Relaxed structures: Ti6Mo2SiC3

One point defect at a time was put into Ti6Mo2SiC3: Si-on-C antisite (next to 1 Mo and 5 Ti); Mo vacancy. The perfect cell has 24 atoms. Its lattice was held, and the atoms relaxed.

Ti6Mo2SiC3 (C2), relaxed in r2SCAN (VASP):
{"group": "C2", "cell": {"a": 10.314, "b": 6.313, "c": 6.631, "beta": 128.19}, "sites": [["C", "2b", 0, 0.1339, 0.5], ["C", "4c", 0.2496, 0.8766, 0.5033], ["Mo", "4c", 0.0039, 0.3622, 0.733], ["Si", "2a", 0, 0.1175, 0], ["Ti", "4c", 0.0061, 0.885, 0.7228], ["Ti", "4c", 0.2086, 0.621, 0.6805], ["Ti", "4c", 0.2369, 0.6296, 0.2636]]}

Ti6Mo2SiC3 (C2), relaxed in PBEsol (VASP):
{"group": "C2", "cell": {"a": 10.233, "b": 6.252, "c": 6.588, "beta": 128.37}, "sites": [["C", "2b", 0, 0.1338, 0.5], ["C", "4c", 0.2495, 0.8771, 0.5037], ["Mo", "4c", 0.0049, 0.3627, 0.734], ["Si", "2a", 0, 0.1147, 0], ["Ti", "4c", 0.0077, 0.8841, 0.7234], ["Ti", "4c", 0.2079, 0.6215, 0.6789], ["Ti", "4c", 0.236, 0.6304, 0.2628]]}

A neutral Si-on-C antisite (next to 1 Mo and 5 Ti) in Ti6Mo2SiC3 (C2), 24-atom cell, relaxed in r2SCAN (VASP):
24
Lattice="0 6.3132 0 -3.904 0 5.3599 6.7019 0 4.5672" pbc="T T T"
Si 0.109 5.77 0.111
Ti -1.154 0.77 1.604
Ti 4.735 5.501 3.437
Mo 2.54 0.8 3.452
Ti -0.745 2.687 3.483
Ti 2.424 3.78 3.513
Ti 5.044 2.359 3.698
Ti -0.235 5.313 3.895
C 4.035 0.783 4.816
Si 1.159 2.082 4.842
C 4.005 3.927 4.777
Si -1.013 0.892 5.077
C -1.272 3.956 5.158
Ti 3.07 5.494 5.913
Mo 5.676 4.098 5.966
Ti 3.26 2.4 6.104
Ti -2.298 2.502 6.359
Ti 0.405 3.769 6.445
Ti -1.747 5.427 6.614
Mo 0.697 0.756 6.781
C 4.696 5.477 7.251
C -0.483 2.318 7.682
Ti 3.674 0.797 8.23
Mo 3.698 4.102 8.486

A neutral Si-on-C antisite (next to 1 Mo and 5 Ti) in Ti6Mo2SiC3 (C2), 24-atom cell, relaxed in PBEsol (VASP):
24
Lattice="0 6.2522 0 -3.8733 0 5.3291 6.6288 0 4.526" pbc="T T T"
Si 0.132 5.777 0.12
Mo -1.001 4.071 1.39
Ti -1.144 0.777 1.624
Mo 2.517 0.775 3.406
Ti 4.697 5.435 3.413
Ti -0.757 2.667 3.466
Ti 2.389 3.739 3.48
Ti 4.996 2.329 3.673
Ti -0.214 5.266 3.882
C 3.968 3.888 4.733
C 3.994 0.773 4.776
Si 1.135 2.043 4.796
Si -1.062 0.873 5.054
C -1.27 3.908 5.126
Ti 3.027 5.444 5.853
Ti 3.225 2.388 6.044
Ti -2.308 2.477 6.331
Ti 0.409 3.729 6.397
Ti -1.731 5.336 6.593
Mo 0.683 0.735 6.734
C 4.638 5.426 7.2
C -0.484 2.293 7.621
Ti 3.582 0.803 8.12
Mo 3.642 4.075 8.43

A neutral Mo vacancy in Ti6Mo2SiC3 (C2), 24-atom cell, relaxed in r2SCAN (VASP):
23
Lattice="0 6.3132 0 -3.904 0 5.3599 6.7019 0 4.5672" pbc="T T T"
Si -0.046 5.589 0.131
C 3.376 2.457 2.318
Si 2.369 1.047 3.51
Ti 2.345 3.81 3.516
Ti 4.527 5.629 3.507
Ti 4.929 2.463 3.728
Ti -2.85 0.836 3.929
Mo -2.839 4.058 3.98
Ti -0.311 5.576 4.038
Ti -0.078 2.375 4.128
C 3.811 0.834 4.807
C 3.861 3.989 4.865
C -1.157 0.86 5.19
C -1.161 3.996 5.181
Ti 2.825 2.343 5.937
Ti 2.945 5.576 6.002
Ti 5.43 0.857 6.136
Mo 5.491 4.038 6.12
Ti -2.136 2.446 6.297
Ti 0.431 3.956 6.466
Mo 0.409 0.945 6.612
Ti -1.778 5.642 6.565
C 4.663 5.57 7.313

A neutral Mo vacancy in Ti6Mo2SiC3 (C2), 24-atom cell, relaxed in PBEsol (VASP):
23
Lattice="0 6.2522 0 -3.8733 0 5.3291 6.6288 0 4.526" pbc="T T T"
Si -0.048 5.547 0.117
C 3.337 2.43 2.298
Si 2.312 1.026 3.491
Ti 2.301 3.773 3.486
Ti 4.46 5.564 3.481
Ti 4.875 2.432 3.701
Ti -2.825 0.838 3.895
Mo -2.817 4.017 3.943
Ti -0.302 5.527 4.012
Ti -0.1 2.362 4.095
C 3.772 0.827 4.774
C 3.817 3.948 4.828
C -1.159 3.956 5.149
C -1.153 0.85 5.156
Ti 2.794 2.329 5.889
Ti 2.912 5.525 5.959
Ti 5.384 0.856 6.097
Mo 5.442 4 6.08
Ti -2.133 2.412 6.262
Ti 0.427 3.916 6.426
Ti -1.766 5.577 6.519
Mo 0.401 0.934 6.558
C 4.613 5.522 7.256
